Trigonal TiHf2O6 from first principles

This crystal was derived from ZrSn2O6 (P-31m) by replacing Zr by Ti, then replacing Sn by Hf.

The geometry is from r2SCAN (our DFT code, 500 eV cutoff) under symmetry constraints. Single-point runs followed with the hybrid HSE06 (VASP). Values from PBEsol (our DFT code) follow a separate relaxation.

Computing times, on virtual CPUs of a shared AMD EPYC server
Method | k-points | One run
r2SCAN (our DFT code) | 5×5×5 | 24 s on 1 CPU
PBEsol (our DFT code) | 5×5×5 | 14 s on 1 CPU
r2SCAN+rVV10 (our DFT code) | 5×5×5 | 12 s on 1 CPU
TM (VASP) | 5×5×5 | not given
r2SCANh (our DFT code) | 3×3×3 | 39 s on 1 CPU
HSE06 (VASP) | 3×3×3 | not given
HSE06+BSE (VASP) | 6×6×6 | not given
One run is the wall time to compute the 9-atom cell from scratch, at fixed geometry with those k-points, plus any analysis of its bands, orbitals and charges, which differs between methods. The time of a method with +BSE in its name includes its semilocal bands and screening, but not the run whose gap it borrows.

A static permittivity above about 25 can be sensitive to the pseudopotentials for Hf and Ti. Programs then differ by 10 to 40%, and two that agree can share an error.

data_TiHf2O6
_symmetry_space_group_name_H-M 'P-31m'
_symmetry_Int_Tables_number 162
_cell_length_a 5.243
_cell_length_b 5.243
_cell_length_c 4.356
_cell_angle_alpha 90
_cell_angle_beta 90
_cell_angle_gamma 120
loop_
_atom_site_label
_atom_site_fract_x
_atom_site_fract_y
_atom_site_fract_z
O1 0 0.3208 0.2514
Ti1 0 0 0
Hf1 0.3333 0.6667 0.5

Hf has 6 O at 2.08 Å; Ti has 6 O at 2.01 Å.

Property | r2SCAN | HSE06 | PBEsol
Band gap (eV) | 2.64 | 3.82 | 2.30
Formation energy (eV/atom) | −3.424 | n/a | −3.203
Volume per atom (Å³) | 11.52 | n/a | 11.44
Mean static permittivity | 218.2 | n/a | 152.7
Bulk modulus (GPa) | n/a | n/a | 217
Harmonic-mean electron mass (m_e) | 1.569 | n/a | n/a

In r2SCAN the gap is direct; the valence edge is mainly O p; the conduction edge is mainly Ti d. In VASP, PBEsol gives a mean static permittivity of 104.3 (while in our DFT code it gives 152.7). LDA in the program VASP disagrees on the mean static permittivity, giving 69.8. Excitons were added by the Bethe-Salpeter equation (HSE06+BSE, in VASP), on r2SCAN bands moved rigidly to the gap of HSE06. In tests, such excitons' binding energies lay 10 to 90% above those of published calculations. The ions are held still. In a polar crystal their screening weakens the real binding, at times severalfold if it is well under 1 eV. The equation's k-mesh and limited bands can put its refractive index 5% off, or 10% near the absorption edge. HSE06's gap is often 1 to 3 eV too narrow in a wide-gap crystal, and about 1 eV in a thin film, which puts the excitons too low by as much, and an index up to 15% too high. In HSE06+BSE, the lowest direct exciton's binding energy is 0.41 eV, the lowest bright exciton's energy is 3.41 eV and the mean refractive index at 589 nm is 2.42. The binding energy counts from the smallest direct gap, and that exciton is bright.

At 0 K, r2SCAN finds no imaginary vibration at the zone centre, though PBEsol finds a vibration that is very soft or unstable.